Relaxed structures: Cs2SiSe4

In Cs2SiSe4, one Si atom in 4 was replaced by Al or Ga. All runs used one cell of 28 atoms, in which the atoms and the lattice relaxed.

Cs2SiSe4 (P-1), relaxed in PBEsol (VASP):
{"group": "P-1", "cell": {"a": 7.554, "b": 8.464, "c": 9.593, "alpha": 92.15, "beta": 113.19, "gamma": 116.5}, "sites": [["Cs", "2i", 0.1268, 0.968, 0.2853], ["Cs", "2i", 0.265, 0.6728, 0.857], ["Se", "2i", 0.2015, 0.3585, 0.5373], ["Se", "2i", 0.2317, 0.3567, 0.1068], ["Se", "2i", 0.3056, 0.6415, 0.4626], ["Se", "2i", 0.4167, 0.1055, 0.7281], ["Si", "2i", 0.4547, 0.6095, 0.3]]}

Al substituting for Si in Cs2SiSe4 (P-1), 1 in 4, relaxed in PBEsol (VASP):
28
Lattice="7.6301 -3.6731 0.0221 2.2953 3.6746 8.6199 -5.337 -7.3489 8.5968" pbc="T T T"
Cs 0.908 0.061 2.448
Si 3.66 -3.679 2.555
Se 3.807 -5.518 4.001
Se 3.793 -1.844 4.006
Se 6.111 -5.501 4.611
Se 6.098 -1.834 4.613
Si 6.248 -3.667 6.059
Cs 1.394 -3.69 6.184
Se 0.839 0.016 6.237
Se 0.867 -7.361 6.294
Cs 4.465 -7.355 7.439
Cs 4.442 0.012 7.4
Se -2.835 -7.36 7.741
Se 4.778 -3.667 7.696
Se -0.097 -3.663 9.387
Se 7.43 -0.001 9.543
Cs 0.122 -0.068 9.819
Cs 0.172 -7.28 9.863
Se 3.636 -7.35 10.991
Cs 3.162 -3.732 11.047
Se 3.735 -0.005 10.967
Al -1.667 -3.669 11.062
Se -1.527 -5.522 12.692
Se -1.518 -1.814 12.691
Se 0.774 -5.484 13.252
Se 0.781 -1.874 13.253
Si 0.942 -3.68 14.735
Cs 3.716 -7.334 14.76

Ga substituting for Si in Cs2SiSe4 (P-1), 1 in 4, relaxed in PBEsol (VASP):
28
Lattice="7.63 -3.6779 0.0282 2.302 3.679 8.6193 -5.3295 -7.3576 8.5902" pbc="T T T"
Cs 0.91 0.057 2.455
Si 3.668 -3.684 2.569
Se 3.816 -5.528 4.007
Se 3.801 -1.843 4.013
Se 6.121 -5.51 4.623
Se 6.107 -1.836 4.626
Si 6.254 -3.673 6.063
Cs 1.406 -3.693 6.169
Se 0.845 0.014 6.241
Se 0.872 -7.369 6.293
Cs 4.461 -7.361 7.441
Cs 4.452 0.01 7.411
Se -2.831 -7.367 7.738
Se 4.784 -3.674 7.701
Se -0.079 -3.667 9.36
Se 7.443 -0.001 9.553
Cs 0.127 -0.067 9.821
Cs 0.162 -7.291 9.858
Se 3.607 -7.359 10.985
Ga -1.684 -3.674 11.01
Se 3.749 -0.006 10.975
Cs 3.185 -3.734 11.054
Se -1.506 -5.525 12.687
Se -1.496 -1.819 12.685
Se 0.785 -5.488 13.249
Se 0.793 -1.876 13.251
Si 0.954 -3.683 14.731
Cs 3.731 -7.343 14.759
